Relaxed structures: MoO3

In MoO3, every O atom was replaced by S or Se. Each began in the structure of MoO3, and the atoms and the lattice relaxed within its symmetry.

MoO3 (P-421m), relaxed in r2SCAN (VASP):
{"group": "P-42_1m", "cell": {"a": 7.583, "c": 3.946}, "sites": [["Mo", "4e", 0.2244, 0.2756, 0.9297], ["O", "4e", 0.2424, 0.2576, 0.4937], ["O", "8f", 0.0057, 0.7485, 0.992]]}

MoO3 (P-421m), relaxed in WC (SIESTA):
{"group": "P-42_1m", "cell": {"a": 7.591, "c": 3.913}, "sites": [["Mo", "4e", 0.2267, 0.2733, 0.9358], ["O", "4e", 0.2434, 0.2566, 0.4892], ["O", "8f", 0.0065, 0.7488, 0.994]]}

MoS3 (P-421m), unstable to distortion according to a learned potential, relaxed in PBEsol (VASP):
{"group": "P-42_1m", "cell": {"a": 9.139, "c": 4.727}, "sites": [["Mo", "4e", 0.2293, 0.2707, 0.9212], ["S", "4e", 0.2479, 0.2521, 0.4629], ["S", "8f", 0.0133, 0.7482, 0.981]]}

MoS3 (P-421m), unstable to distortion according to a learned potential, relaxed in WC (SIESTA):
{"group": "P-42_1m", "cell": {"a": 9.217, "c": 4.739}, "sites": [["Mo", "4e", 0.2306, 0.2694, 0.9297], ["S", "4e", 0.2456, 0.2544, 0.4666], ["S", "8f", 0.0122, 0.7486, 0.9879]]}
